Relaxed structures: MgZrIrAl

Films of MgZrIrAl with (110) faces were cut to different thicknesses. Each has the bulk's composition, and bare surfaces. The in-plane lattice was held at the bulk's, and all atoms relaxed.

The (110) surface of MgZrIrAl (F-43m), 4.5 Å film, relaxed in r2SCAN (VASP):
8
Lattice="6.4198 0 0 0 4.5395 0 0 0 15.261" pbc="T T F"
Mg 2.835 2.27 5.959
Zr 5.096 0 6.339
Ir 0.268 2.27 6.928
Al 1.43 0 6.996
Ir 3.478 0 8.333
Al 4.64 2.27 8.265
Zr 1.886 2.27 8.922
Mg 6.045 0 9.302

The (110) surface of MgZrIrAl (F-43m), 4.5 Å film, relaxed in PBEsol (VASP):
8
Lattice="6.3949 0 0 0 4.5219 0 0 0 15.261" pbc="T T F"
Mg 2.839 2.261 5.925
Zr 5.063 0 6.371
Ir 0.262 2.261 6.906
Al 1.428 0 6.983
Al 4.626 2.261 8.277
Ir 3.459 0 8.355
Zr 1.866 2.261 8.89
Mg 6.036 0 9.336

The (110) surface of MgZrIrAl (F-43m), 6.8 Å film, relaxed in r2SCAN (VASP):
12
Lattice="6.4198 0 0 0 4.5395 0 0 0 17.5219" pbc="T T F"
Mg 2.706 2.27 5.515
Al 1.533 0 6.541
Zr 4.833 0 6.498
Ir 0.156 2.27 6.784
Mg 0.078 0 8.761
Ir 3.49 0 8.761
Zr 1.931 2.27 8.761
Al 4.934 2.27 8.761
Ir 0.156 2.27 10.738
Al 1.533 0 10.981
Zr 4.833 0 11.024
Mg 2.706 2.27 12.007

The (110) surface of MgZrIrAl (F-43m), 6.8 Å film, relaxed in PBEsol (VASP):
12
Lattice="6.3949 0 0 0 4.5219 0 0 0 17.5219" pbc="T T F"
Mg 2.739 2.261 5.555
Al 1.517 0 6.536
Zr 4.815 0 6.516
Ir 0.149 2.261 6.791
Mg 0.074 0 8.761
Ir 3.468 0 8.761
Zr 1.907 2.261 8.761
Al 4.888 2.261 8.761
Ir 0.149 2.261 10.731
Al 1.517 0 10.986
Zr 4.815 0 11.006
Mg 2.739 2.261 11.967

The (110) surface of MgZrIrAl (F-43m), 9.0 Å film, relaxed in r2SCAN (VASP):
16
Lattice="6.4198 0 0 0 4.5395 0 0 0 19.7829" pbc="T T F"
Mg 2.523 2.27 5.299
Al 1.218 0 6.262
Zr 4.605 0 6.664
Ir 0.05 2.27 6.747
Zr 2.058 2.27 8.444
Mg 0.183 0 8.792
Al 4.999 2.27 8.785
Ir 3.623 0 9.037
Ir 0.413 2.27 10.746
Al 1.789 0 10.998
Mg 3.393 2.27 10.991
Zr 5.268 0 11.339
Ir 3.26 0 13.036
Zr 1.396 2.27 13.119
Al 4.428 2.27 13.521
Mg 5.733 0 14.483

The (110) surface of MgZrIrAl (F-43m), 9.0 Å film, relaxed in PBEsol (VASP):
16
Lattice="6.3949 0 0 0 4.5219 0 0 0 19.7829" pbc="T T F"
Mg 2.598 2.261 5.347
Al 1.232 0 6.286
Zr 4.596 0 6.681
Ir 0.034 2.261 6.756
Zr 2.024 2.261 8.452
Mg 0.172 0 8.803
Al 4.954 2.261 8.776
Ir 3.574 0 9.033
Ir 0.377 2.261 10.75
Al 1.757 0 11.007
Mg 3.37 2.261 10.98
Zr 5.221 0 11.331
Ir 3.232 0 13.027
Zr 1.399 2.261 13.102
Al 4.429 2.261 13.497
Mg 5.796 0 14.436

The (110) surface of MgZrIrAl (F-43m), 11.3 Å film, relaxed in r2SCAN (VASP):
20
Lattice="6.4198 0 0 0 4.5395 0 0 0 22.0439" pbc="T T F"
Mg 2.641 2.27 5.445
Al 1.48 0 6.509
Zr 4.744 0 6.498
Ir 0.057 2.27 6.714
Zr 1.809 2.27 8.63
Al 4.87 2.27 8.701
Mg 0.071 0 8.784
Ir 3.384 0 8.782
Al 1.691 0 11.022
Zr 4.935 0 11.022
Ir 0.138 2.27 11.022
Mg 3.273 2.27 11.022
Mg 0.071 0 13.26
Ir 3.384 0 13.262
Al 4.87 2.27 13.343
Zr 1.809 2.27 13.414
Ir 0.057 2.27 15.33
Al 1.48 0 15.535
Zr 4.744 0 15.546
Mg 2.641 2.27 16.599

The (110) surface of MgZrIrAl (F-43m), 11.3 Å film, relaxed in PBEsol (VASP):
20
Lattice="6.3949 0 0 0 4.5219 0 0 0 22.0439" pbc="T T F"
Mg 2.693 2.261 5.501
Al 1.469 0 6.514
Zr 4.727 0 6.525
Ir 0.045 2.261 6.729
Zr 1.795 2.261 8.638
Al 4.836 2.261 8.704
Mg 0.069 0 8.792
Ir 3.36 0 8.799
Al 1.678 0 11.022
Zr 4.912 0 11.022
Ir 0.131 2.261 11.022
Mg 3.255 2.261 11.022
Ir 3.36 0 13.244
Mg 0.069 0 13.252
Al 4.836 2.261 13.34
Zr 1.795 2.261 13.405
Ir 0.045 2.261 15.315
Al 1.469 0 15.53
Zr 4.727 0 15.518
Mg 2.693 2.261 16.543
